Relaxed structures: InAl3P4

In InAl3P4, one In atom in 4 was replaced by Zn or Pb. All runs used one cell of 32 atoms, in which the atoms and the lattice relaxed.

InAl3P4 (Pc), relaxed in r2SCAN:
{"group": "Pc", "cell": {"a": 7.577, "b": 6.819, "c": 7.568, "beta": 117.29}, "sites": [["Al", "2a", 0.2451, 0.4188, 0.7505], ["Al", "2a", 0.755, 0.4193, 0.2495], ["Al", "2a", 0.9993, 0.0848, 0.0008], ["In", "2a", 0.5009, 0.0884, 0.4998], ["P", "2a", 0.0634, 0.4148, 0.9397], ["P", "2a", 0.2932, 0.093, 0.6817], ["P", "2a", 0.5668, 0.4382, 0.4297], ["P", "2a", 0.8263, 0.0909, 0.1982]]}

InAl3P4 (Pc), relaxed in PBEsol:
{"group": "Pc", "cell": {"a": 7.555, "b": 6.801, "c": 7.55, "beta": 117.26}, "sites": [["Al", "2a", 0.245, 0.419, 0.751], ["Al", "2a", 0.7549, 0.4191, 0.2492], ["Al", "2a", 0.9992, 0.0851, 0.0003], ["In", "2a", 0.5009, 0.0888, 0.5], ["P", "2a", 0.0633, 0.4153, 0.94], ["P", "2a", 0.2937, 0.0927, 0.6823], ["P", "2a", 0.5668, 0.4379, 0.4297], ["P", "2a", 0.826, 0.0905, 0.1976]]}

Zn substituting for In in InAl3P4 (Pc), 1 in 4, relaxed in r2SCAN:
32
Lattice="4.0648 -0.0005 6.6482 -3.4771 6.8114 6.6685 -3.4778 -6.8132 6.6699" pbc="T T T"
P -0.153 0.578 4.655
Al -0.754 2.822 4.997
P -2.785 -4.004 6.262
P -2.793 2.823 6.257
Zn 0.297 -0.627 6.676
Al -3.463 0.575 6.691
P -1.781 -0.653 7.778
P 1.98 0.57 7.917
Al -2.483 -2.826 8.318
Al 1.354 2.823 8.315
Al -2.499 3.957 8.334
P -0.7 -3.848 9.522
P -0.693 2.982 9.533
P -4.514 -2.828 9.591
P -4.525 3.987 9.598
In -1.432 0.591 9.939
In -1.478 -6.208 10.038
Al 2.32 -0.585 9.987
P -3.619 0.652 11.196
P 0.329 -0.628 11.304
Al -0.387 -2.861 11.651
Al -4.211 2.881 11.689
Al -0.432 3.964 11.681
P -2.437 -2.98 12.86
P -2.472 3.963 12.886
Al 0.532 -6.23 13.34
In -3.176 -0.6 13.326
P -5.384 -0.63 14.551
P -1.403 0.634 14.638
Al -2.136 2.88 14.959
Al -1.157 -0.58 16.658
P -3.142 -0.631 17.976

Zn substituting for In in InAl3P4 (Pc), 1 in 4, relaxed in PBEsol:
32
Lattice="4.051 -0.0005 6.6287 -3.4676 6.7949 6.6502 -3.4681 -6.7965 6.6516" pbc="T T T"
Al -1.734 -0.58 3.325
P -0.15 0.569 4.656
Al -0.752 2.813 4.983
P -2.778 -3.993 6.247
P -2.787 2.817 6.24
Zn 0.299 -0.625 6.659
Al -3.451 0.574 6.672
P -1.766 -0.651 7.754
P 1.963 0.562 7.886
Al -2.478 -2.817 8.296
Al 1.351 2.813 8.29
Al -2.494 3.946 8.312
P -0.7 -3.843 9.494
P -0.692 2.972 9.506
P -4.502 -2.823 9.566
P -4.515 3.976 9.573
In -1.431 0.59 9.91
In -1.48 -6.191 10.014
P -3.607 0.65 11.167
P 0.327 -0.622 11.266
Al -0.387 -2.851 11.616
Al -0.435 3.954 11.649
Al -4.199 2.875 11.66
P -2.432 -2.97 12.824
P -2.471 3.967 12.852
Al 0.525 -6.212 13.301
In -3.17 -0.601 13.29
P -5.369 -0.625 14.514
P -1.402 0.63 14.594
Al -2.132 2.871 14.913
Al -1.157 -0.582 16.61
P -3.138 -0.629 17.923

Pb substituting for In in InAl3P4 (Pc), 1 in 4, relaxed in r2SCAN:
32
Lattice="4.1333 0.0044 6.7557 -3.4635 6.859 6.7372 -3.4677 -6.8549 6.7309" pbc="T T T"
P -0.18 0.707 4.462
Al -0.753 2.9 5.051
P -2.774 -4.003 6.326
P -2.774 2.841 6.336
Pb 0.42 -0.562 6.71
Al -3.437 -6.263 6.754
P -1.926 -0.634 7.979
P 2.261 0.713 8.21
Al -2.488 -2.867 8.427
Al -2.468 3.985 8.427
Al 1.421 2.912 8.457
P -0.657 -3.841 9.634
P -0.649 3.002 9.638
P -4.519 -2.796 9.708
P -4.513 4.003 9.694
In -1.385 -6.241 10.078
Al 2.366 -0.609 10.149
In -1.406 0.613 10.108
P -3.615 0.631 11.336
P 0.366 -0.623 11.458
Al -0.333 -2.88 11.796
Al -4.21 2.855 11.786
Al -0.315 3.965 11.794
P -2.382 -3.02 13.009
P -2.353 3.722 12.982
In -3.108 -0.616 13.468
Al 0.64 0.59 13.495
P -5.313 -0.651 14.69
P -1.353 0.62 14.829
Al -2.064 2.861 15.168
Al -1.093 -0.561 16.876
P -3.105 -0.613 18.213

Pb substituting for In in InAl3P4 (Pc), 1 in 4, relaxed in PBEsol:
32
Lattice="4.1199 0.0033 6.7409 -3.4504 6.8391 6.7201 -3.4545 -6.8372 6.716" pbc="T T T"
P -0.183 0.704 4.441
Al -0.754 2.894 5.04
P -2.767 -3.99 6.315
P -2.767 2.835 6.323
Al -3.42 -6.247 6.735
Pb 0.431 -0.546 6.688
P -1.905 -0.634 7.958
P 2.262 0.706 8.199
Al -2.479 -2.862 8.411
Al 1.419 2.901 8.439
Al -2.459 3.97 8.41
P -0.654 -3.834 9.612
P -0.647 2.988 9.617
P -4.503 -2.787 9.688
P -4.497 3.979 9.673
In -1.379 -6.223 10.052
Al 2.351 -0.626 10.128
In -1.402 0.61 10.083
P -3.597 0.627 11.318
P 0.358 -0.623 11.432
Al -0.331 -2.876 11.768
Al -4.195 2.849 11.765
Al -0.311 3.956 11.764
P -2.374 -3.02 12.98
P -2.346 3.726 12.954
In -3.09 -0.625 13.437
Al 0.644 0.587 13.461
P -5.287 -0.653 14.657
P -1.345 0.615 14.789
Al -2.055 2.85 15.129
Al -1.087 -0.558 16.836
P -3.095 -0.609 18.167
